Relaxed structures from a DFT study of Co on Pb's site in PbTiO3 (P4mm)

They can include metastable forms and reference structures, such as a clean host or a free molecule. Learned potentials proposed many of the starting structures, and made any amorphous part.

A periodic cell (CoO36Pb11Ti12, charge +1, atomic moments summing to 1.9 μB), relaxed in r2SCAN:
60
Lattice="7.6846 -3.8423 4.4826 3.8423 7.6846 -4.4826 -3.8423 7.6846 4.4826" pbc="T T T"
Co 3.84 7.684 -3.097
O 3.843 5.876 -2.84
Ti 5.847 5.703 -2.405
O 2.008 1.992 -0.563
O 1.887 5.728 -0.642
O 5.812 5.746 -0.647
O 1.897 9.643 -0.635
Pb 3.854 3.855 0.012
Pb 7.693 3.851 0.005
Pb 7.675 7.723 0.046
Pb -0.014 11.508 0.016
Pb -0.035 7.681 0.072
Pb 3.885 11.515 0.054
Pb 3.862 7.708 0.167
O 1.806 0.003 1.63
O 5.777 0.008 1.642
O -0.006 1.807 1.633
O 3.838 1.884 1.649
O 7.69 1.953 1.649
O 1.876 3.843 1.649
O 5.748 3.835 1.629
O 9.716 3.846 1.634
O -0.009 5.766 1.647
O -0.001 9.6 1.647
O 7.683 5.719 1.661
O 3.825 5.752 1.652
O 1.914 7.685 1.66
O 5.762 7.677 1.667
O 3.838 9.608 1.669
O 1.888 11.533 1.667
Ti 9.538 1.847 2.085
Ti 5.763 1.921 2.09
Ti 1.99 1.996 2.072
Ti 5.739 5.744 2.103
Ti 1.898 5.768 2.101
Ti 9.533 5.84 2.093
Ti 1.909 9.597 2.11
Ti 5.779 9.619 2.183
O 1.947 1.943 3.827
O 5.772 1.911 3.848
O 5.698 -1.834 3.912
O -1.834 5.698 3.926
O 1.905 5.772 3.859
O 5.761 5.76 3.859
O 5.702 9.533 3.92
O 1.913 9.601 3.869
Pb 7.653 0.024 4.489
Pb 3.836 7.642 4.524
Pb 0.027 7.664 4.491
Pb 3.843 3.839 4.632
O 0.012 5.804 6.143
O 5.804 7.682 6.149
O 5.79 0.006 6.155
O 3.849 1.904 6.196
O 5.777 3.843 6.192
O 1.908 3.854 6.193
O 3.86 5.784 6.194
Ti 5.764 1.943 6.67
Ti 5.771 5.744 6.663
Ti 1.957 5.774 6.655

A periodic cell (CoO36Pb11Ti12, charge +3), relaxed in r2SCAN:
60
Lattice="7.6846 -3.8423 4.4826 3.8423 7.6846 -4.4826 -3.8423 7.6846 4.4826" pbc="T T T"
Co 3.849 7.678 -3.254
O 3.849 5.989 -2.793
Ti 5.885 5.687 -2.448
O 1.84 5.793 -0.681
O 5.843 5.772 -0.68
O 1.838 9.581 -0.677
O 2.039 1.982 -0.524
Pb 3.857 3.885 -0.02
Pb 7.677 3.858 0.049
Pb -0.017 11.417 0.022
Pb -0.043 7.692 0.091
Pb 3.863 7.716 0.144
Pb 7.64 7.75 0.051
O 1.827 -0.005 1.507
O 9.717 3.842 1.49
O 3.853 1.894 1.643
O 7.673 1.956 1.63
O 5.746 3.844 1.594
O 3.812 5.747 1.648
O 7.661 5.716 1.638
O -0.015 5.781 1.632
O -0.002 9.594 1.644
O 5.767 0.011 1.666
O -0.003 1.68 1.69
O 1.832 3.842 1.671
O 1.917 7.69 1.659
O 5.75 7.676 1.684
O 3.838 9.612 1.673
O 1.86 11.53 1.675
Ti 9.511 1.851 2.04
Ti 2.014 2.005 2.028
Ti 9.502 5.837 2.041
Ti 5.761 1.935 2.082
Ti 1.89 5.785 2.101
Ti 5.723 5.751 2.103
Ti 1.917 9.587 2.115
Ti 5.775 9.611 2.228
O 1.963 1.895 3.79
O 5.799 1.938 3.849
O 5.792 5.748 3.863
O 1.86 5.82 3.866
O 1.901 9.58 3.885
O 5.693 -1.832 3.954
O -1.779 5.707 3.96
O 5.695 9.518 3.959
Pb 7.639 0.118 4.492
Pb 0.086 3.812 4.521
Pb 3.818 7.613 4.532
Pb 0.037 7.654 4.572
Pb 3.851 3.826 4.697
O 5.83 -0.003 6.186
O 3.854 1.889 6.212
O 1.921 3.846 6.221
O 5.758 3.841 6.229
O 0.04 5.796 6.152
O 3.865 5.801 6.218
O 5.839 7.689 6.187
Ti 5.769 1.944 6.704
Ti 5.773 5.738 6.703
Ti 1.97 5.762 6.7

A periodic cell (CoO36Pb11Ti12, charge +3, atomic moments summing to 2 μB), relaxed in r2SCAN:
60
Lattice="7.6846 -3.8423 4.4826 3.8423 7.6846 -4.4826 -3.8423 7.6846 4.4826" pbc="T T T"
Co 3.838 7.675 -3.067
O 3.845 5.887 -2.848
Ti 5.856 5.695 -2.409
O 1.874 5.701 -0.633
O 5.83 5.734 -0.647
O 1.894 9.692 -0.634
O 2.017 2.025 -0.538
Pb 7.687 3.849 -0.001
Pb 3.873 3.853 0.014
Pb -0.017 11.492 0.024
Pb -0.056 7.682 0.082
Pb 7.661 7.73 0.063
Pb 3.913 11.524 0.08
Pb 3.826 7.708 0.154
O 1.787 -0.001 1.625
O 5.776 0.004 1.619
O -0.009 1.782 1.633
O 3.84 1.878 1.647
O 7.692 1.947 1.646
O 9.733 3.848 1.637
O -0.009 5.767 1.643
O 3.822 5.751 1.611
O 1.912 7.689 1.646
O 5.744 7.683 1.609
O -0.004 9.607 1.649
O 3.841 9.619 1.629
O 1.875 3.844 1.661
O 5.75 3.833 1.652
O 7.68 5.733 1.656
O 1.894 11.533 1.677
Ti 9.531 1.835 2.091
Ti 5.762 1.912 2.087
Ti 1.995 2.006 2.058
Ti 1.899 5.773 2.084
Ti 5.732 5.757 2.077
Ti 9.526 5.859 2.089
Ti 1.905 9.594 2.1
Ti 5.775 9.602 2.17
O 5.779 1.847 3.849
O 1.96 1.966 3.825
O 5.736 5.843 3.837
O 5.695 -1.761 3.921
O -1.811 5.647 3.945
O 1.924 5.773 3.851
O 5.665 9.437 3.906
O 1.933 9.593 3.864
Pb 7.648 0.039 4.508
Pb 3.84 7.633 4.549
Pb 0.025 7.663 4.49
Pb 3.849 3.84 4.635
O 5.798 0.011 6.148
O 0.021 5.801 6.14
O 3.852 1.89 6.195
O 5.779 3.841 6.23
O 1.919 3.854 6.219
O 3.864 5.791 6.194
O 5.802 7.68 6.154
Ti 5.765 1.939 6.683
Ti 5.77 5.742 6.685
Ti 1.96 5.786 6.664

A periodic cell (CoO36Pb11Ti12, charge -1), relaxed in r2SCAN:
60
Lattice="7.6846 -3.8423 4.4826 3.8423 7.6846 -4.4826 -3.8423 7.6846 4.4826" pbc="T T T"
O 3.858 5.78 -2.81
Co 3.848 7.677 -2.76
Ti 5.782 5.768 -2.354
O 2.027 1.998 -0.614
O 1.916 5.733 -0.62
O 5.805 5.773 -0.588
O 1.938 9.635 -0.607
Pb 0.007 3.811 0.031
Pb 7.739 3.854 0.042
Pb 0.014 11.558 0.041
Pb 3.838 3.823 0.061
Pb -0.012 7.683 0.079
Pb 3.868 7.703 0.058
Pb 7.706 7.686 0.084
Pb 3.843 11.551 0.088
O 5.773 0.002 1.641
O 0.01 1.891 1.649
O 7.694 1.923 1.644
O 1.901 3.835 1.643
O 5.777 3.834 1.642
O 0.002 5.749 1.615
O 0.008 9.619 1.619
O 1.906 -0.001 1.655
O 3.845 1.908 1.65
O 9.634 3.842 1.667
O 3.839 5.733 1.682
O 7.701 5.736 1.663
O 1.888 7.687 1.673
O 5.798 7.686 1.695
O 3.848 9.627 1.704
O 1.912 11.54 1.672
Ti 1.934 1.927 2.106
Ti 5.769 1.924 2.093
Ti 9.612 1.914 2.097
Ti 1.922 5.764 2.095
Ti 5.761 5.761 2.1
Ti 9.617 5.77 2.108
Ti 1.929 9.607 2.107
Ti 5.777 9.612 2.163
O 5.701 -1.844 3.893
O 1.935 1.931 3.868
O 5.775 1.919 3.852
O -1.814 5.693 3.875
O 1.895 5.758 3.853
O 5.776 5.756 3.86
O 5.72 9.547 3.905
O 1.907 9.601 3.868
Pb -0.017 7.67 4.522
Pb 3.862 7.682 4.547
Pb 3.841 3.84 4.612
O 5.78 -0.002 6.134
O 5.796 3.846 6.149
O 0.01 5.78 6.148
O 5.783 7.687 6.122
O 3.86 1.923 6.171
O 1.926 3.854 6.173
O 3.857 5.777 6.162
Ti 5.778 1.925 6.617
Ti 1.94 5.769 6.635
Ti 5.78 5.764 6.611

A periodic cell (CoO36Pb11Ti12, charge -1, atomic moments summing to 2 μB), relaxed in r2SCAN:
60
Lattice="7.6846 -3.8423 4.4826 3.8423 7.6846 -4.4826 -3.8423 7.6846 4.4826" pbc="T T T"
Co 3.839 7.681 -2.891
O 3.85 5.642 -2.814
Ti 5.774 5.741 -2.396
O 1.992 1.988 -0.595
O 1.918 5.738 -0.646
O 5.798 5.747 -0.633
O 1.927 9.629 -0.636
Pb -0.013 3.829 0.031
Pb 3.835 3.844 0.033
Pb -0.002 11.543 0.043
Pb 7.715 3.851 0.053
Pb -0.017 7.682 0.067
Pb 3.858 7.704 0.115
Pb 7.688 7.697 0.064
Pb 3.853 11.53 0.067
O 5.748 -0.006 1.647
O 3.85 1.933 1.624
O 7.675 1.902 1.634
O 5.776 3.847 1.632
O 1.942 3.868 1.62
O -0.006 5.754 1.634
O 7.681 5.768 1.642
O 1.903 7.684 1.644
O -0.001 9.609 1.641
O 1.949 11.504 1.649
O 1.941 0.004 1.708
O 0.001 2.037 1.654
O 9.58 3.844 1.708
O 3.846 5.768 1.653
O 5.778 7.694 1.667
O 3.849 9.591 1.677
Ti 5.759 1.926 2.081
Ti 9.606 1.896 2.074
Ti 1.928 1.953 2.073
Ti 1.914 5.761 2.09
Ti 5.765 5.759 2.096
Ti 9.609 5.794 2.082
Ti 1.919 9.605 2.104
Ti 5.775 9.617 2.172
O 5.754 1.938 3.841
O 1.937 1.96 3.834
O 1.904 5.755 3.848
O 5.695 -1.85 3.9
O -1.847 5.705 3.897
O 5.768 5.747 3.855
O 5.716 9.545 3.916
O 1.915 9.601 3.864
Pb -0.018 7.669 4.541
Pb 3.832 3.835 4.601
Pb 3.843 7.669 4.554
O 5.729 0.032 6.126
O 5.782 3.844 6.149
O 0.011 5.755 6.123
O 5.735 7.655 6.118
O 3.839 1.936 6.173
O 1.904 3.841 6.175
O 3.835 5.756 6.166
Ti 5.759 1.932 6.635
Ti 1.925 5.76 6.638
Ti 5.76 5.756 6.627

A periodic cell (CoO36Pb11Ti12, atomic moments summing to 1 μB), relaxed in r2SCAN:
60
Lattice="7.6846 -3.8423 4.4826 3.8423 7.6846 -4.4826 -3.8423 7.6846 4.4826" pbc="T T T"
Co 3.84 7.683 -2.958
O 3.847 5.786 -2.828
Ti 5.807 5.722 -2.393
O 2.007 1.995 -0.59
O 1.908 5.733 -0.635
O 5.806 5.748 -0.632
O 1.918 9.635 -0.626
Pb -0.02 3.809 0.026
Pb 3.843 3.842 0.031
Pb 7.719 3.848 0.031
Pb -0.009 11.565 0.03
Pb -0.027 7.684 0.067
Pb 3.857 7.703 0.132
Pb 7.686 7.705 0.057
Pb 3.862 11.527 0.06
O 5.77 0.005 1.637
O -0.003 1.896 1.644
O 3.835 1.898 1.641
O 7.69 1.935 1.648
O 1.899 3.845 1.641
O 5.758 3.836 1.629
O -0.008 5.759 1.633
O 0.001 9.607 1.638
O 1.844 0.002 1.669
O 9.679 3.845 1.676
O 7.688 5.73 1.657
O 3.831 5.753 1.656
O 1.903 7.684 1.655
O 5.772 7.681 1.666
O 3.841 9.606 1.671
O 1.909 11.528 1.661
Ti 5.76 1.923 2.087
Ti 9.576 1.872 2.089
Ti 1.952 1.971 2.081
Ti 1.903 5.765 2.095
Ti 5.749 5.751 2.101
Ti 9.574 5.817 2.097
Ti 1.913 9.6 2.103
Ti 5.775 9.617 2.169
O 1.938 1.945 3.84
O 5.761 1.919 3.844
O 5.692 -1.836 3.895
O -1.835 5.698 3.9
O 1.898 5.767 3.854
O 5.762 5.754 3.856
O 5.705 9.536 3.906
O 1.911 9.601 3.863
Pb -0.009 7.668 4.513
Pb 3.846 7.663 4.529
Pb 3.841 3.841 4.612
O 5.766 0.009 6.142
O 0.004 5.79 6.134
O 5.777 7.679 6.136
O 3.846 1.916 6.177
O 5.783 3.844 6.164
O 1.905 3.852 6.176
O 3.851 5.779 6.175
Ti 5.765 1.938 6.642
Ti 1.942 5.77 6.638
Ti 5.77 5.751 6.635

A periodic cell (CoO36Pb11Ti12, atomic moments summing to 2.9 μB), relaxed in r2SCAN:
60
Lattice="7.6846 -3.8423 4.4826 3.8423 7.6846 -4.4826 -3.8423 7.6846 4.4826" pbc="T T T"
Co 3.839 7.682 -3.483
O 3.843 5.795 -2.823
Ti 5.803 5.737 -2.382
O 1.953 1.944 -0.57
O 1.897 5.745 -0.619
O 5.803 5.756 -0.624
O 1.904 9.633 -0.617
Pb 3.852 3.85 0.043
Pb -0.023 3.822 0.06
Pb 7.735 3.843 0.058
Pb -0.015 7.687 0.087
Pb 3.856 7.707 0.115
Pb 7.679 7.703 0.073
Pb 3.86 11.521 0.079
Pb -0.014 11.555 0.073
O 1.889 -0.001 1.647
O -0.004 1.887 1.649
O 3.843 1.915 1.643
O 1.911 3.846 1.646
O 5.763 3.842 1.65
O 3.84 5.765 1.643
O 5.76 -0.005 1.67
O 7.687 1.923 1.658
O 9.636 3.845 1.655
O -0.008 5.763 1.665
O 7.686 5.755 1.662
O 1.925 7.686 1.654
O 5.758 7.69 1.662
O -0.004 9.603 1.672
O 3.845 9.6 1.667
O 1.911 11.527 1.673
Ti 5.764 1.921 2.095
Ti 9.576 1.891 2.109
Ti 1.951 1.954 2.078
Ti 1.908 5.765 2.097
Ti 5.757 5.754 2.104
Ti 9.574 5.801 2.11
Ti 1.914 9.602 2.117
Ti 5.781 9.622 2.163
O 1.951 1.947 3.835
O 5.739 -1.891 3.908
O 5.76 1.925 3.853
O -1.889 5.742 3.914
O 1.921 5.755 3.854
O 5.758 5.762 3.86
O 1.922 9.6 3.874
O 5.747 9.579 3.911
Pb -0.019 7.668 4.541
Pb 3.841 3.841 4.599
Pb 3.832 7.663 4.56
O 0.009 5.766 6.149
O 5.768 0.01 6.162
O 3.844 1.916 6.171
O 1.913 3.845 6.167
O 5.77 3.844 6.168
O 3.848 5.77 6.171
O 5.769 7.68 6.16
Ti 5.755 1.941 6.648
Ti 5.76 5.747 6.648
Ti 1.945 5.76 6.641

A periodic cell (CoO69Pb22Ti23, charge +1, atomic moments summing to 1.9 μB), relaxed in r2SCAN:
115
Lattice="-11.5269 3.8423 0 0 -11.5269 4.4826 -3.8423 7.6846 8.9651" pbc="T T T"
Co -11.52 3.85 1.397
O -11.523 2.043 1.65
O -3.842 -1.868 1.683
O -9.642 0.004 1.687
O -5.777 0.019 1.67
O -1.8 0.009 1.651
O -3.83 1.888 1.689
O -7.681 1.968 1.683
O -9.714 3.848 1.653
Ti -1.986 -1.982 2.103
Ti -9.616 -1.94 2.13
Ti -5.784 -1.897 2.127
Ti -9.536 1.858 2.108
Ti -5.756 1.931 2.137
Ti -1.977 1.998 2.121
O -5.768 -5.772 3.896
O -1.889 -5.787 3.889
O -9.53 -5.697 3.949
O -9.625 -1.942 3.89
O -5.771 -1.908 3.886
O -1.94 -1.935 3.856
O -9.584 1.906 3.86
O -5.763 1.924 3.892
O -1.931 1.945 3.873
O -9.576 5.78 3.873
Pb -7.675 -7.673 4.521
Pb -3.844 -7.659 4.54
Pb -11.518 -3.832 4.527
Pb -7.661 -3.82 4.556
Pb -3.839 -3.832 4.589
Pb -11.515 0.008 4.587
Pb -7.672 0.006 4.608
Pb -3.847 0.008 4.599
Pb -7.657 3.859 4.61
Pb -3.839 3.876 4.621
Pb -11.517 3.853 4.666
O -11.517 -5.872 6.143
O -5.736 -7.689 6.152
O -1.872 -7.679 6.174
O -7.671 -5.803 6.174
O -3.817 -5.769 6.16
O -5.761 -3.851 6.162
O -9.634 -3.838 6.179
O -1.914 -3.832 6.157
O -11.516 -1.907 6.156
O -7.689 -1.929 6.178
O -3.841 -1.924 6.163
O -9.599 0.01 6.178
O -5.76 0 6.18
O -11.521 1.928 6.176
O -7.681 1.927 6.186
O -3.838 1.928 6.181
O -13.446 3.846 6.176
O -9.598 3.846 6.182
O -5.759 3.846 6.19
O -11.521 5.766 6.185
O -7.676 5.765 6.187
O -13.44 7.69 6.192
Ti -5.726 -5.77 6.618
Ti -9.525 -5.691 6.604
Ti -1.901 -5.736 6.622
Ti -9.606 -1.9 6.636
Ti -5.762 -1.928 6.627
Ti -1.925 -1.92 6.631
Ti -9.597 1.923 6.644
Ti -5.759 1.925 6.636
Ti -13.45 5.776 6.636
Ti -9.588 5.775 6.632
Ti -5.748 5.773 6.693
O -5.737 -5.765 8.372
O -13.438 -1.902 8.376
O -9.609 -1.912 8.393
O -5.75 -1.935 8.382
O -13.454 1.914 8.385
O -9.599 1.932 8.401
O -5.747 1.94 8.396
O -5.826 5.704 8.436
O -13.458 5.782 8.395
O -9.583 5.787 8.393
O -13.372 9.549 8.434
Pb -7.704 3.825 9.04
Pb -3.841 3.835 9.003
Pb -11.513 7.671 9.026
Pb -7.676 7.695 9.003
Pb -11.532 -3.817 9.095
Pb -7.65 -3.835 9.097
Pb -3.836 -3.843 9.137
Pb -11.539 0.004 9.098
Pb -7.671 -0.018 9.091
Pb -3.84 -0.036 9.08
Pb -11.542 3.822 9.092
O -3.839 1.914 10.632
O -3.835 -5.773 10.71
O -9.598 -3.839 10.666
O -5.771 -3.844 10.704
O -11.521 -1.918 10.671
O -7.677 -1.919 10.666
O -3.836 -1.909 10.704
O -13.426 0.003 10.707
O -9.596 0.009 10.665
O -5.758 -0.007 10.661
O -11.522 1.932 10.667
O -7.67 1.936 10.661
O -13.445 3.837 10.661
O -5.72 3.847 10.653
O -9.597 3.862 10.658
O -11.538 5.778 10.652
Ti -9.597 -1.913 11.103
Ti -9.6 1.935 11.098
Ti -5.75 1.9 11.094
Ti -13.447 -1.907 11.174
Ti -5.746 -1.931 11.168
Ti -13.45 1.912 11.172
O -9.598 -1.914 12.867
O -5.822 -1.855 12.91

A periodic cell (CoO69Pb22Ti23, charge -1, atomic moments summing to 2 μB), relaxed in r2SCAN:
115
Lattice="-11.5269 3.8423 0 0 -11.5269 4.4826 -3.8423 7.6846 8.9651" pbc="T T T"
Co -11.527 3.845 1.605
O -3.843 -1.933 1.679
O -9.568 -0.02 1.681
O -5.749 0.004 1.692
O -11.519 1.801 1.714
O -7.672 1.918 1.684
O -3.846 1.939 1.686
O -1.947 0.007 1.764
O -9.578 3.849 1.767
Ti -9.6 -1.921 2.142
Ti -5.751 -1.915 2.133
Ti -1.916 -1.942 2.125
Ti -9.598 1.902 2.135
Ti -5.757 1.931 2.137
Ti -1.917 1.956 2.134
O -5.772 -5.762 3.9
O -9.55 -5.71 3.949
O -1.922 -5.75 3.897
O -9.598 -1.908 3.9
O -5.744 -1.908 3.892
O -1.925 -1.944 3.888
O -9.594 1.9 3.898
O -5.758 1.929 3.9
O -1.919 1.951 3.898
O -9.597 5.794 3.9
Pb -7.721 -7.68 4.596
Pb -3.846 -7.674 4.585
Pb -11.527 -3.866 4.573
Pb -7.681 -3.829 4.582
Pb -3.842 -3.833 4.59
Pb -11.526 0 4.59
Pb -7.677 0.008 4.59
Pb -3.833 0.011 4.586
Pb -11.522 3.852 4.627
Pb -7.673 3.859 4.6
Pb -3.838 3.865 4.609
O -5.769 -7.673 6.176
O -1.949 -7.653 6.167
O -7.676 -5.74 6.171
O -3.845 -5.74 6.168
O -11.524 -5.637 6.192
O -9.572 -3.811 6.164
O -5.759 -3.828 6.17
O -1.923 -3.834 6.164
O -11.525 -1.914 6.177
O -7.675 -1.895 6.176
O -3.836 -1.913 6.163
O -9.598 0.006 6.165
O -5.749 0.007 6.164
O -11.526 1.916 6.181
O -7.68 1.924 6.171
O -3.837 1.93 6.171
O -13.453 3.845 6.176
O -9.592 3.844 6.18
O -5.76 3.848 6.182
O -11.523 5.778 6.185
O -7.678 5.767 6.185
O -13.45 7.691 6.189
Ti -5.762 -5.752 6.618
Ti -1.921 -5.752 6.622
Ti -9.6 -5.728 6.62
Ti -9.603 -1.912 6.626
Ti -5.757 -1.914 6.62
Ti -1.922 -1.921 6.631
Ti -9.602 1.918 6.63
Ti -5.758 1.924 6.626
Ti -13.446 5.77 6.636
Ti -9.595 5.769 6.637
Ti -5.751 5.774 6.687
O -5.761 -5.754 8.379
O -13.451 -1.912 8.383
O -9.606 -1.921 8.387
O -5.753 -1.921 8.379
O -13.453 1.915 8.386
O -9.61 1.911 8.386
O -5.763 1.908 8.382
O -5.808 5.717 8.433
O -13.441 5.753 8.39
O -9.592 5.765 8.391
O -13.387 9.564 8.431
Pb -11.531 -3.83 9.087
Pb -7.668 -3.839 9.092
Pb -3.843 -3.84 9.131
Pb -11.545 -0.002 9.094
Pb -7.679 -0.014 9.089
Pb -3.84 -0.009 9.095
Pb -11.532 3.83 9.092
Pb -7.683 3.837 9.066
Pb -3.837 3.877 9.057
Pb -11.515 7.686 9.07
Pb -7.64 7.695 9.075
O -5.79 3.819 10.64
O -3.84 -5.767 10.694
O -9.596 -3.839 10.665
O -5.776 -3.841 10.696
O -11.527 -1.92 10.668
O -7.681 -1.917 10.667
O -3.841 -1.912 10.693
O -13.434 0.001 10.693
O -9.613 -0.002 10.659
O -5.759 -0.005 10.662
O -11.53 1.92 10.666
O -7.689 1.901 10.656
O -3.838 1.923 10.659
O -13.446 3.837 10.664
O -9.604 3.838 10.658
O -11.516 5.748 10.654
Ti -9.604 -1.919 11.116
Ti -9.607 1.922 11.109
Ti -5.762 1.92 11.104
Ti -13.45 -1.911 11.17
Ti -5.753 -1.926 11.168
Ti -13.455 1.915 11.17
O -9.604 -1.917 12.872
O -5.814 -1.867 12.913

A periodic cell (CoO69Pb22Ti23, atomic moments summing to 2.9 μB), relaxed in r2SCAN:
115
Lattice="-11.5269 3.8423 0 0 -11.5269 4.4826 -3.8423 7.6846 8.9651" pbc="T T T"
Co -11.521 3.845 1.026
O -3.837 -1.907 1.683
O -9.612 0.007 1.687
O -5.762 0.01 1.682
O -1.884 0.004 1.682
O -7.681 1.937 1.685
O -3.832 1.916 1.687
O -11.524 1.957 1.684
O -9.634 3.846 1.682
Ti -9.609 -1.921 2.141
Ti -5.764 -1.905 2.132
Ti -1.942 -1.943 2.125
Ti -9.575 1.902 2.128
Ti -5.756 1.927 2.137
Ti -1.937 1.953 2.13
O -5.756 -5.763 3.898
O -1.907 -5.766 3.895
O -9.583 -5.744 3.943
O -9.608 -1.919 3.898
O -5.759 -1.911 3.891
O -1.933 -1.93 3.878
O -9.588 1.915 3.882
O -5.759 1.925 3.896
O -1.925 1.937 3.884
O -9.588 5.775 3.882
Pb -7.716 -7.68 4.567
Pb -3.842 -7.677 4.575
Pb -11.525 -3.873 4.566
Pb -7.676 -3.833 4.577
Pb -3.838 -3.836 4.585
Pb -11.521 -0.001 4.586
Pb -7.68 0.008 4.593
Pb -3.842 0.01 4.59
Pb -11.517 3.854 4.617
Pb -7.666 3.857 4.6
Pb -3.835 3.86 4.605
O -5.753 -7.684 6.16
O -1.901 -7.683 6.167
O -11.521 -5.794 6.165
O -7.678 -5.769 6.168
O -3.831 -5.761 6.162
O -9.61 -3.839 6.167
O -5.758 -3.844 6.164
O -1.913 -3.838 6.161
O -11.521 -1.914 6.162
O -7.684 -1.918 6.17
O -3.839 -1.917 6.164
O -9.604 0.004 6.169
O -5.758 0.001 6.17
O -11.522 1.929 6.161
O -7.681 1.927 6.176
O -3.838 1.925 6.176
O -13.441 3.845 6.162
O -9.604 3.845 6.167
O -5.757 3.848 6.185
O -11.523 5.764 6.168
O -7.678 5.766 6.189
O -13.443 7.69 6.19
Ti -5.749 -5.767 6.615
Ti -1.91 -5.755 6.617
Ti -9.573 -5.733 6.612
Ti -9.606 -1.916 6.625
Ti -5.76 -1.923 6.621
Ti -1.919 -1.92 6.619
Ti -9.601 1.921 6.627
Ti -5.759 1.925 6.631
Ti -13.447 5.77 6.629
Ti -9.596 5.769 6.631
Ti -5.745 5.779 6.671
O -5.754 -5.764 8.373
O -13.441 -1.913 8.373
O -9.608 -1.92 8.383
O -5.755 -1.926 8.378
O -13.446 1.92 8.374
O -9.604 1.926 8.384
O -5.758 1.924 8.388
O -5.776 5.75 8.421
O -13.444 5.763 8.385
O -9.601 5.769 8.386
O -13.424 9.595 8.42
Pb -11.529 -3.823 9.088
Pb -7.67 -3.84 9.087
Pb -3.838 -3.839 9.103
Pb -11.533 0.006 9.091
Pb -7.673 -0.011 9.089
Pb -3.837 -0.01 9.086
Pb -11.539 3.832 9.089
Pb -7.686 3.84 9.064
Pb -3.837 3.879 9.053
Pb -11.517 7.684 9.063
Pb -7.638 7.693 9.05
O -3.837 1.923 10.649
O -5.747 3.847 10.649
O -3.837 -5.769 10.673
O -9.604 -3.839 10.663
O -5.768 -3.843 10.67
O -11.526 -1.916 10.669
O -7.678 -1.921 10.668
O -3.839 -1.913 10.672
O -13.436 0.004 10.674
O -9.6 0.006 10.661
O -5.756 -0.004 10.668
O -11.527 1.925 10.675
O -7.676 1.925 10.654
O -13.447 3.841 10.671
O -9.601 3.851 10.654
O -11.528 5.77 10.653
Ti -9.6 -1.915 11.112
Ti -9.6 1.93 11.105
Ti -5.752 1.918 11.102
Ti -13.454 -1.903 11.154
Ti -5.746 -1.932 11.15
Ti -13.458 1.911 11.158
O -9.601 -1.916 12.869
O -5.777 -1.903 12.9

A periodic cell (CoO36Pb11Ti12, charge +1, net moment 2 μB), relaxed in HSE06:
60
Lattice="7.6846 -3.8423 4.4826 3.8423 7.6846 -4.4826 -3.8423 7.6846 4.4826" pbc="T T T"
Co 3.838 7.684 -3.098
O 3.842 5.886 -2.836
Ti 5.843 5.7 -2.393
O 1.878 5.718 -0.667
O 5.817 5.73 -0.673
O 1.888 9.653 -0.661
O 1.996 1.979 -0.605
Pb 7.704 3.849 0.043
Pb -0.03 3.856 0.047
Pb 3.856 3.86 0.054
Pb -0.028 7.683 0.114
Pb 7.668 7.722 0.089
Pb -0.014 11.519 0.055
Pb 3.885 11.514 0.095
Pb 3.857 7.705 0.192
O 1.795 -0.001 1.635
O 5.778 0.009 1.633
O -0.005 1.798 1.639
O 3.835 1.885 1.646
O 7.693 1.953 1.649
O 5.748 3.834 1.626
O 9.725 3.845 1.64
O -0.005 5.764 1.646
O 3.828 5.755 1.647
O 0.002 9.603 1.647
O 1.881 3.838 1.651
O 7.687 5.72 1.661
O 1.918 7.687 1.66
O 5.761 7.676 1.658
O 3.837 9.609 1.662
O 1.888 11.534 1.666
Ti 9.538 1.85 2.099
Ti 5.762 1.92 2.095
Ti 1.99 1.992 2.081
Ti 5.743 5.743 2.108
Ti 1.9 5.767 2.107
Ti 9.535 5.837 2.104
Ti 1.909 9.599 2.118
Ti 5.78 9.62 2.179
O 5.771 1.906 3.815
O 1.958 1.952 3.8
O 1.905 5.773 3.828
O 5.766 5.76 3.826
O 1.911 9.606 3.839
O 5.711 -1.845 3.87
O -1.846 5.711 3.883
O 5.719 9.552 3.879
Pb 0.015 7.666 4.527
Pb 3.832 7.647 4.559
Pb 3.848 3.842 4.661
O 0.002 5.804 6.142
O 5.801 7.689 6.146
O 5.791 -0.003 6.151
O 3.848 1.903 6.184
O 5.775 3.842 6.187
O 1.909 3.853 6.184
O 3.857 5.786 6.183
Ti 5.765 1.94 6.664
Ti 5.77 5.746 6.659
Ti 1.952 5.775 6.651

A periodic cell (CoO36Pb11Ti12, net moment 3 μB), relaxed in HSE06:
60
Lattice="7.6846 -3.8423 4.4826 3.8423 7.6846 -4.4826 -3.8423 7.6846 4.4826" pbc="T T T"
Co 3.838 7.681 -3.452
O 3.841 5.785 -2.816
Ti 5.801 5.736 -2.371
O 5.796 5.756 -0.653
O 1.948 1.939 -0.61
O 1.898 5.748 -0.648
O 1.907 9.627 -0.647
Pb -0.021 3.82 0.098
Pb 7.734 3.848 0.093
Pb 3.854 3.85 0.088
Pb -0.02 7.691 0.121
Pb 7.68 7.704 0.107
Pb 3.859 11.525 0.11
Pb -0.012 11.553 0.107
Pb 3.857 7.706 0.155
O 3.843 1.913 1.637
O 1.911 3.845 1.64
O 5.761 3.842 1.642
O 3.84 5.764 1.638
O 1.895 -0.001 1.655
O 5.768 -0.002 1.659
O -0.003 1.894 1.657
O 7.685 1.924 1.652
O 9.626 3.842 1.661
O -0.005 5.768 1.662
O 7.686 5.755 1.657
O 1.92 7.687 1.653
O 5.766 7.687 1.656
O -0.002 9.6 1.672
O 3.844 9.609 1.663
O 1.911 11.527 1.668
Ti 5.761 1.924 2.106
Ti 9.574 1.889 2.118
Ti 1.953 1.955 2.09
Ti 1.911 5.763 2.107
Ti 5.757 5.753 2.111
Ti 9.575 5.8 2.118
Ti 1.914 9.604 2.124
Ti 5.78 9.618 2.161
O 1.949 1.946 3.808
O 5.76 1.924 3.823
O 1.926 5.759 3.824
O 5.758 5.758 3.827
O 1.924 9.598 3.842
O 5.745 -1.894 3.868
O -1.894 5.747 3.875
O 5.753 9.586 3.869
Pb 3.843 3.84 4.615
Pb -0.026 7.67 4.581
Pb 3.839 7.663 4.59
O 0.005 5.767 6.144
O 5.767 0.004 6.152
O 3.845 1.917 6.164
O 1.916 3.845 6.162
O 5.765 3.841 6.166
O 3.845 5.768 6.164
O 5.769 7.681 6.154
Ti 5.759 1.935 6.648
Ti 5.761 5.749 6.647
Ti 1.941 5.764 6.641
